Relaxed structures: Ga2SbCl

Hydrostatic pressure was applied to Ga2SbCl. The atoms and the lattice relaxed at each pressure.

Ga2SbCl (P-6m2), unstable to distortion according to a learned potential, relaxed in LDA (SIESTA):
{"group": "P-6m2", "cell": {"a": 3.558, "c": 18.942}, "sites": [["Cl", "2g", 0, 0, 0.3198], ["Ga", "2g", 0, 0, 0.0635], ["Ga", "2h", "1/3", "2/3", 0.4052], ["Sb", "2h", "1/3", "2/3", 0.1567]]}

Ga2SbCl (P-6m2), at 0.5 GPa, relaxed in rev-vdW-DF2 (VASP):
{"group": "P-6m2", "cell": {"a": 3.622, "c": 19.34}, "sites": [["Cl", "2g", 0, 0, 0.3205], ["Ga", "2g", 0, 0, 0.0631], ["Ga", "2h", "1/3", "2/3", 0.4037], ["Sb", "2h", "1/3", "2/3", 0.1544]]}

Ga2SbCl (P-6m2), at 0.5 GPa, relaxed in LDA (SIESTA):
{"group": "P-6m2", "cell": {"a": 3.526, "c": 18.733}, "sites": [["Cl", "2g", 0, 0, 0.3196], ["Ga", "2g", 0, 0, 0.0641], ["Ga", "2h", "1/3", "2/3", 0.4072], ["Sb", "2h", "1/3", "2/3", 0.1594]]}

Ga2SbCl (P-6m2), at 1 GPa, relaxed in rev-vdW-DF2 (VASP):
{"group": "P-6m2", "cell": {"a": 3.589, "c": 19.116}, "sites": [["Cl", "2g", 0, 0, 0.3208], ["Ga", "2g", 0, 0, 0.0637], ["Ga", "2h", "1/3", "2/3", 0.4061], ["Sb", "2h", "1/3", "2/3", 0.157]]}

Ga2SbCl (P-6m2), at 1 GPa, relaxed in LDA (SIESTA):
{"group": "P-6m2", "cell": {"a": 3.493, "c": 18.572}, "sites": [["Cl", "2g", 0, 0, 0.3196], ["Ga", "2g", 0, 0, 0.0646], ["Ga", "2h", "1/3", "2/3", 0.4091], ["Sb", "2h", "1/3", "2/3", 0.1619]]}

Ga2SbCl (P-6m2), at 2 GPa, relaxed in rev-vdW-DF2 (VASP):
{"group": "P-6m2", "cell": {"a": 3.525, "c": 18.813}, "sites": [["Cl", "2g", 0, 0, 0.3207], ["Ga", "2g", 0, 0, 0.0645], ["Ga", "2h", "1/3", "2/3", 0.4095], ["Sb", "2h", "1/3", "2/3", 0.1614]]}

Ga2SbCl (P-6m2), at 2 GPa, relaxed in LDA (SIESTA):
{"group": "P-6m2", "cell": {"a": 3.38, "c": 18.437}, "sites": [["Cl", "2g", 0, 0, 0.3198], ["Ga", "2g", 0, 0, 0.0654], ["Ga", "2h", "1/3", "2/3", 0.4149], ["Sb", "2h", "1/3", "2/3", 0.17]]}
